Relaxed structures: WPtSe4

Hydrostatic pressure was applied to WPtSe4. The atoms and the lattice relaxed at each pressure.

WPtSe4 (P2/m), at 0.5 GPa, relaxed in rVV10:
{"group": "P2/m", "cell": {"a": 5.598, "b": 3.606, "c": 6.64, "beta": 91.7}, "sites": [["Pt", "1f", 0, 0.5, 0.5], ["Se", "2m", 0.2501, 0, 0.3285], ["Se", "2n", 0.2615, 0.5, 0.8337], ["W", "1a", 0, 0, 0]]}

WPtSe4 (P2/m), at 1 GPa, relaxed in rVV10:
{"group": "P2/m", "cell": {"a": 5.554, "b": 3.598, "c": 6.635, "beta": 91.71}, "sites": [["Pt", "1f", 0, 0.5, 0.5], ["Se", "2m", 0.252, 0, 0.3284], ["Se", "2n", 0.2636, 0.5, 0.8336], ["W", "1a", 0, 0, 0]]}

WPtSe4 (P2/m), at 1.5 GPa, relaxed in rVV10:
{"group": "P2/m", "cell": {"a": 5.516, "b": 3.591, "c": 6.629, "beta": 91.72}, "sites": [["Pt", "1f", 0, 0.5, 0.5], ["Se", "2m", 0.2536, 0, 0.3283], ["Se", "2n", 0.2654, 0.5, 0.8336], ["W", "1a", 0, 0, 0]]}
